Relaxed structures: Sc2MgO4

Hydrostatic pressure was applied to Sc2MgO4. The atoms and the lattice relaxed at each pressure.

Sc2MgO4 (R3m), at 2.5 GPa, relaxed in PBEsol (VASP):
{"group": "R3m", "cell": {"a": 3.37, "c": 25.377}, "sites": [["Mg", "3a", 0, 0, 0.7811], ["O", "3a", 0, 0, 0.1307], ["O", "3a", 0, 0, 0.2944], ["O", "3a", 0, 0, 0.7032], ["O", "3a", 0, 0, 0.875], ["Sc", "3a", 0, 0, 0.0015], ["Sc", "3a", 0, 0, 0.214]]}

Sc2MgO4 (R3m), at 5 GPa, relaxed in PBEsol (VASP):
{"group": "R3m", "cell": {"a": 3.357, "c": 25.169}, "sites": [["Mg", "3a", 0, 0, 0.2186], ["O", "3a", 0, 0, 0.1255], ["O", "3a", 0, 0, 0.2966], ["O", "3a", 0, 0, 0.7054], ["O", "3a", 0, 0, 0.8698], ["Sc", "3a", 0, 0, 0.786], ["Sc", "3a", 0, 0, 0.9981]]}

Sc2MgO4 (R3m), at 10 GPa, relaxed in PBEsol (VASP):
{"group": "R3m", "cell": {"a": 3.335, "c": 24.785}, "sites": [["Mg", "3a", 0, 0, 0.2181], ["O", "3a", 0, 0, 0.1264], ["O", "3a", 0, 0, 0.2964], ["O", "3a", 0, 0, 0.7052], ["O", "3a", 0, 0, 0.8707], ["Sc", "3a", 0, 0, 0.7859], ["Sc", "3a", 0, 0, 0.9973]]}
